Relaxed structures: In2SbCl

In In2SbCl, every In atom was replaced by Al, Cr, Ga or Bi. Each began in the structure of In2SbCl, and the atoms and the lattice relaxed within its symmetry.

Bi2SbCl (R-3m), unstable to distortion according to a learned potential, relaxed in PBEsol (VASP):
{"group": "R-3m", "cell": {"a": 4.756, "c": 17.228}, "sites": [["Bi", "6c", 0, 0, 0.2454], ["Cl", "3b", 0, 0, 0.5], ["Sb", "3a", 0, 0, 0]]}

Al2SbCl (R-3m), held on the lattice of In2SbCl, relaxed in PBEsol (VASP):
{"group": "R-3m", "cell": {"a": 4.42, "c": 20.179}, "sites": [["Al", "6c", 0, 0, 0.2645], ["Cl", "3b", 0, 0, 0.5], ["Sb", "3a", 0, 0, 0]]}
